Relaxed structures: PtNiCu3

Films of PtNiCu3 with (110) faces were cut to different thicknesses. Each has the bulk's composition, and bare surfaces. Indices refer to the conventional cell of the ordered crystal (Imm2). The in-plane lattice was held at the bulk's, and all atoms relaxed.

The (110) surface of PtNiCu3 (Imm2), 4.2 Å film, relaxed in r2SCAN:
10
Lattice="4.4103 0 0 -2.2052 6.4757 0 0 0 15.1114" pbc="T T F"
Cu 2.755 0.027 6.524
Cu 2.745 2.527 6.465
Pt 0.577 3.865 6.486
Cu -1.656 5.243 6.499
Ni 0.538 1.29 6.613
Ni 3.481 1.29 8.499
Cu 1.265 0.027 8.588
Cu 1.274 2.527 8.646
Pt -0.968 3.865 8.625
Cu 1.265 5.243 8.612

The (110) surface of PtNiCu3 (Imm2), 4.2 Å film, relaxed in PBEsol:
10
Lattice="4.391 0 0 -2.1955 6.4528 0 0 0 15.1114" pbc="T T F"
Cu 2.745 0.024 6.524
Cu 2.737 2.522 6.467
Pt 0.578 3.853 6.495
Cu -1.645 5.221 6.499
Ni 0.543 1.285 6.617
Ni 3.459 1.285 8.495
Cu 1.256 0.024 8.587
Cu 1.265 2.522 8.644
Pt -0.967 3.853 8.617
Cu 1.256 5.221 8.612

The (110) surface of PtNiCu3 (Imm2), 6.3 Å film, relaxed in r2SCAN:
15
Lattice="4.4103 0 0 -2.2052 6.4757 0 0 0 17.2227" pbc="T T F"
Pt 0.483 3.868 6.439
Cu 2.671 0.03 6.546
Cu 2.662 2.507 6.503
Cu -1.742 5.256 6.499
Ni 0.439 1.283 6.614
Cu 1.209 0.05 8.611
Ni 3.415 1.261 8.611
Cu 1.209 2.522 8.611
Pt -0.996 3.884 8.611
Cu 1.209 5.249 8.611
Ni 1.979 1.283 10.608
Cu 4.159 0.03 10.676
Cu -0.243 2.507 10.719
Cu -0.25 5.256 10.724
Pt 1.936 3.868 10.783

The (110) surface of PtNiCu3 (Imm2), 6.3 Å film, relaxed in PBEsol:
15
Lattice="4.391 0 0 -2.1955 6.4528 0 0 0 17.2227" pbc="T T F"
Cu 2.66 2.504 6.51
Pt 0.492 3.856 6.453
Cu -1.725 5.233 6.503
Cu 2.667 0.028 6.552
Ni 0.448 1.278 6.62
Cu 1.204 0.047 8.611
Ni 3.4 1.258 8.611
Cu 1.204 2.515 8.611
Pt -0.991 3.871 8.611
Cu 1.204 5.227 8.611
Ni 1.96 1.278 10.603
Cu 4.133 0.028 10.671
Cu -0.252 2.504 10.713
Cu -0.258 5.233 10.72
Pt 1.916 3.856 10.769

The (110) surface of PtNiCu3 (Imm2), 8.4 Å film, relaxed in r2SCAN:
20
Lattice="4.4103 0 0 -2.2052 6.4757 0 0 0 19.3341" pbc="T T F"
Pt 0.458 3.867 6.425
Cu 2.631 2.505 6.505
Cu -1.77 5.257 6.497
Cu 2.632 0.034 6.555
Ni 0.403 1.277 6.63
Cu 1.161 0.048 8.636
Ni 3.357 1.269 8.624
Cu 1.167 2.509 8.613
Pt -1.035 3.879 8.597
Cu 1.165 5.258 8.598
Cu 4.067 0.048 10.698
Ni 1.871 1.269 10.71
Cu -0.349 2.509 10.721
Pt 1.853 3.879 10.737
Cu -0.347 5.258 10.736
Ni 0.415 1.277 12.704
Cu 2.596 0.034 12.779
Cu 2.598 2.505 12.829
Cu 2.588 5.257 12.837
Pt 0.36 3.867 12.909

The (110) surface of PtNiCu3 (Imm2), 8.4 Å film, relaxed in PBEsol:
20
Lattice="4.391 0 0 -2.1955 6.4528 0 0 0 19.3341" pbc="T T F"
Pt 0.469 3.854 6.446
Cu 2.631 2.501 6.514
Cu -1.751 5.234 6.507
Cu 2.631 0.032 6.565
Ni 0.415 1.274 6.641
Cu 1.16 0.046 8.641
Ni 3.346 1.265 8.626
Cu 1.166 2.503 8.62
Pt -1.028 3.866 8.602
Cu 1.163 5.236 8.604
Cu 4.046 0.046 10.694
Ni 1.86 1.265 10.708
Cu -0.351 2.503 10.714
Pt 1.843 3.866 10.733
Cu -0.349 5.236 10.73
Ni 0.399 1.274 12.693
Cu 2.574 0.032 12.769
Cu 2.574 2.501 12.82
Cu 2.565 5.234 12.827
Pt 0.346 3.854 12.888
